InBiS4 (P2/c)

InBiS4 was derived from InBiO4 (P2/c) by replacing O by S.

We optimised the atoms and lattice with plane-wave r2SCAN in our DFT code, keeping the symmetry. For comparison we relaxed it with the hybrid HSE06 (our DFT code) and PBEsol (our DFT code).

Computing times, on virtual CPUs of a shared AMD EPYC server
Method | k-points | One run
r2SCAN (our DFT code) | 5×4×5 | 2.1 min on 1 CPU
r2SCAN (VASP) | 5×4×5 | not given
PBEsol (our DFT code) | 5×4×5 | 78 s on 1 CPU
rSCAN (VASP) | 5×4×5 | not given
HSE06 (our DFT code) | 5×4×5 | 2 min on 4 CPUs
HISS (our DFT code) | 3×3×3 | 61 s on 2 CPUs
One run is the wall time to compute the 12-atom cell from scratch, at fixed geometry with those k-points, plus any analysis of its bands, orbitals and charges, which differs between methods. Semilocal runs correct the energies, forces and stresses of HISS (our DFT code) for a coarse k-mesh, and a single run's time leaves them out.

A machine-learned potential finds that this structure, once disturbed, distorts and gains at least 79 meV per atom. Spin-orbit coupling is left out of the properties listed below, though the crystal holds Bi. The formation energy's elemental references include the S8 molecule.

The crystal is monoclinic (P2/c). Its primitive cell in fractional coordinates:
a, b, c = 5.928, 7.267, 6.926 Å; α, β, γ = 90°, 92.93°, 90°
S 0.3543 0.0723 0.4606
S 0.6457 0.9277 0.5394
S 0.6457 0.0723 0.0394
S 0.3543 0.9277 0.9606
S 0.2422 0.4209 0.9386
S 0.7578 0.5791 0.0614
S 0.7578 0.4209 0.5614
S 0.2422 0.5791 0.4386
In 0.5 0.631 0.75
In 0.5 0.369 0.25
Bi 0 0.1763 0.75
Bi 0 0.8237 0.25

Property | Method and value
Band gap (eV) | r2SCAN gives 0.21, HSE06 gives 0.54, PBEsol gives 0.07
Formation energy (eV/atom) | r2SCAN gives −0.314, HSE06 gives −0.218, PBEsol gives −0.235
Volume per atom (Å³) | r2SCAN gives 24.83, HSE06 gives 24.66, PBEsol gives 24.17
Harmonic-mean electron mass (m_e) | HSE06 gives 0.262
Harmonic-mean hole mass (m_e) | HSE06 gives 0.23
Highest TO phonon at Γ (cm⁻¹) | r2SCAN gives 459, HSE06 gives 485, PBEsol gives 453

At 0 K, r2SCAN finds it unstable, with imaginary vibration at the zone centre (down to 61i cm⁻¹).